Relaxed structures: WMn2B4

Films of WMn2B4 with (010) faces were cut to different thicknesses. Each has the bulk's composition, and bare surfaces. Indices refer to the conventional cell of the ordered crystal (Immm). The in-plane lattice was held at the bulk's, and all atoms relaxed.

WMn2B4 (Immm), spin-polarized, relaxed in PBE:
{"group": "Immm", "cell": {"a": 3.015, "b": 3.09, "c": 12.836}, "sites": [["B", "4i", 0, 0, 0.3521], ["B", "4j", 0, 0.5, 0.0722], ["Mn", "4i", 0, 0, 0.186], ["W", "2b", 0, 0.5, 0.5]]}

The (010) surface of WMn2B4 (Immm), 4.6 Å film, spin-polarized, relaxed in PBE:
21
Lattice="12.8362 0 0 0 3.0147 0 0 0 16.0903" pbc="T T F"
B 0.889 0 6.442
B 11.947 0 6.442
W 6.418 0 6.638
B 1.778 1.507 6.577
Mn 3.941 1.507 6.593
Mn 8.895 1.507 6.593
B 11.058 1.507 6.577
Mn 2.348 0 8.045
B 4.49 0 8.045
B 8.346 0 8.045
Mn 10.488 0 8.045
W 0 1.507 8.045
B 5.495 1.507 8.045
B 7.341 1.507 8.045
W 6.418 0 9.452
B 1.778 1.507 9.514
Mn 3.941 1.507 9.498
Mn 8.895 1.507 9.498
B 11.058 1.507 9.514
B 0.889 0 9.648
B 11.947 0 9.648

The (010) surface of WMn2B4 (Immm), 6.2 Å film, spin-polarized, relaxed in PBE:
28
Lattice="12.8362 0 0 0 3.0147 0 0 0 17.6354" pbc="T T F"
B 0.884 0 6.449
B 11.953 0 6.449
B 1.769 1.507 6.588
Mn 3.92 1.507 6.55
Mn 8.916 1.507 6.55
B 11.067 1.507 6.588
W 6.418 0 6.659
B 4.517 0 8.021
B 8.32 0 8.021
W 0 1.507 8.03
B 5.499 1.507 8.023
B 7.337 1.507 8.023
Mn 2.367 0 8.076
Mn 10.47 0 8.076
B 0.919 0 9.613
W 6.418 0 9.605
B 11.917 0 9.613
B 1.902 1.507 9.614
Mn 4.051 1.507 9.559
Mn 8.785 1.507 9.559
B 10.935 1.507 9.614
B 4.649 0 11.048
B 8.187 0 11.048
W 0 1.507 10.977
Mn 2.498 0 11.085
Mn 10.339 0 11.085
B 5.534 1.507 11.187
B 7.302 1.507 11.187

The (010) surface of WMn2B4 (Immm), 7.7 Å film, spin-polarized, relaxed in PBE:
35
Lattice="12.8362 0 0 0 3.0147 0 0 0 19.1805" pbc="T T F"
B 0.877 0 6.44
B 11.959 0 6.44
W 6.418 0 6.632
B 1.772 1.507 6.586
Mn 3.93 1.507 6.583
Mn 8.906 1.507 6.583
B 11.065 1.507 6.586
Mn 2.373 0 8.042
B 4.527 0 8.029
B 8.31 0 8.029
Mn 10.463 0 8.042
B 5.503 1.507 8.023
B 7.333 1.507 8.023
W 0 1.507 8.064
B 0.929 0 9.59
W 6.418 0 9.59
B 11.907 0 9.59
B 1.897 1.507 9.59
Mn 4.029 1.507 9.59
Mn 8.807 1.507 9.59
B 10.94 1.507 9.59
Mn 2.373 0 11.138
Mn 10.463 0 11.138
W 0 1.507 11.117
B 4.527 0 11.152
B 8.31 0 11.152
B 5.503 1.507 11.158
B 7.333 1.507 11.158
W 6.418 0 12.548
B 1.772 1.507 12.595
Mn 3.93 1.507 12.598
Mn 8.906 1.507 12.598
B 11.065 1.507 12.595
B 0.877 0 12.74
B 11.959 0 12.74
